Relaxed structures: Au2AgSn4

In Au2AgSn4, every Ag atom was replaced by Cu, Pd or In. Each began in the structure of Au2AgSn4, and the atoms and the lattice relaxed within its symmetry.

Au2AgSn4 (R-3m), relaxed in r2SCAN+SOC:
{"group": "R-3m", "cell": {"a": 4.542, "c": 28.035}, "sites": [["Ag", "3a", 0, 0, 0], ["Au", "6c", 0, 0, 0.0995], ["Sn", "6c", 0, 0, 0.2026], ["Sn", "6c", 0, 0, 0.3819]]}

Au2AgSn4 (R-3m), relaxed in HSE06:
{"group": "R-3m", "cell": {"a": 4.548, "c": 28.207}, "sites": [["Ag", "3a", 0, 0, 0], ["Au", "6c", 0, 0, 0.0993], ["Sn", "6c", 0, 0, 0.2022], ["Sn", "6c", 0, 0, 0.3824]]}

Au2AgSn4 (R-3m), relaxed in HSE03+SOC:
{"group": "R-3m", "cell": {"a": 4.548, "c": 28.159}, "sites": [["Ag", "3a", 0, 0, 0], ["Au", "6c", 0, 0, 0.0994], ["Sn", "6c", 0, 0, 0.2022], ["Sn", "6c", 0, 0, 0.383]]}

Au2CuSn4 (R-3m), relaxed in r2SCAN+SOC:
{"group": "R-3m", "cell": {"a": 4.468, "c": 27.396}, "sites": [["Au", "6c", 0, 0, 0.0949], ["Cu", "3a", 0, 0, 0], ["Sn", "6c", 0, 0, 0.2023], ["Sn", "6c", 0, 0, 0.3745]]}

Au2CuSn4 (R-3m), relaxed in HSE03+SOC:
{"group": "R-3m", "cell": {"a": 4.486, "c": 27.427}, "sites": [["Au", "6c", 0, 0, 0.0953], ["Cu", "3a", 0, 0, 0], ["Sn", "6c", 0, 0, 0.2024], ["Sn", "6c", 0, 0, 0.3762]]}

Au2PdSn4 (R-3m), relaxed in r2SCAN+SOC:
{"group": "R-3m", "cell": {"a": 4.434, "c": 28.193}, "sites": [["Au", "6c", 0, 0, 0.0976], ["Pd", "3a", 0, 0, 0], ["Sn", "6c", 0, 0, 0.201], ["Sn", "6c", 0, 0, 0.3743]]}

Au2PdSn4 (R-3m), relaxed in HSE03+SOC:
{"group": "R-3m", "cell": {"a": 4.453, "c": 27.991}, "sites": [["Au", "6c", 0, 0, 0.0978], ["Pd", "3a", 0, 0, 0], ["Sn", "6c", 0, 0, 0.2011], ["Sn", "6c", 0, 0, 0.3746]]}

Au2InSn4 (R-3m), unstable to distortion according to a learned potential, relaxed in PBEsol:
{"group": "R-3m", "cell": {"a": 4.649, "c": 28.242}, "sites": [["Au", "6c", 0, 0, 0.1006], ["In", "3a", 0, 0, 0], ["Sn", "6c", 0, 0, 0.2027], ["Sn", "6c", 0, 0, 0.3892]]}

Au2InSn4 (R-3m), unstable to distortion according to a learned potential, relaxed in r2SCAN+SOC:
{"group": "R-3m", "cell": {"a": 4.653, "c": 28.603}, "sites": [["Au", "6c", 0, 0, 0.1006], ["In", "3a", 0, 0, 0], ["Sn", "6c", 0, 0, 0.2025], ["Sn", "6c", 0, 0, 0.39]]}

Au2InSn4 (R-3m), unstable to distortion according to a learned potential, relaxed in HSE06:
{"group": "R-3m", "cell": {"a": 4.696, "c": 28.312}, "sites": [["Au", "6c", 0, 0, 0.1004], ["In", "3a", 0, 0, 0], ["Sn", "6c", 0, 0, 0.2028], ["Sn", "6c", 0, 0, 0.3904]]}

Au2InSn4 (R-3m), unstable to distortion according to a learned potential, relaxed in HSE03+SOC:
{"group": "R-3m", "cell": {"a": 4.694, "c": 28.305}, "sites": [["Au", "6c", 0, 0, 0.1005], ["In", "3a", 0, 0, 0], ["Sn", "6c", 0, 0, 0.2029], ["Sn", "6c", 0, 0, 0.3905]]}

Au2CuSn4 (R-3m), held on the lattice of Au2AgSn4, relaxed in r2SCAN:
{"group": "R-3m", "cell": {"a": 4.548, "c": 28.138}, "sites": [["Au", "6c", 0, 0, 0.0943], ["Cu", "3a", 0, 0, 0], ["Sn", "6c", 0, 0, 0.2021], ["Sn", "6c", 0, 0, 0.3739]]}

Au2CuSn4 (R-3m), held on the lattice of Au2AgSn4, relaxed in PBEsol:
{"group": "R-3m", "cell": {"a": 4.522, "c": 27.865}, "sites": [["Au", "6c", 0, 0, 0.0944], ["Cu", "3a", 0, 0, 0], ["Sn", "6c", 0, 0, 0.2024], ["Sn", "6c", 0, 0, 0.3741]]}

Au2CuSn4 (R-3m), held on the lattice of Au2AgSn4, relaxed in r2SCAN+SOC:
{"group": "R-3m", "cell": {"a": 4.542, "c": 28.035}, "sites": [["Au", "6c", 0, 0, 0.0945], ["Cu", "3a", 0, 0, 0], ["Sn", "6c", 0, 0, 0.2025], ["Sn", "6c", 0, 0, 0.3747]]}

Au2CuSn4 (R-3m), held on the lattice of Au2AgSn4, relaxed in HSE03+SOC:
{"group": "R-3m", "cell": {"a": 4.549, "c": 28.152}, "sites": [["Au", "6c", 0, 0, 0.0948], ["Cu", "3a", 0, 0, 0], ["Sn", "6c", 0, 0, 0.2025], ["Sn", "6c", 0, 0, 0.3768]]}
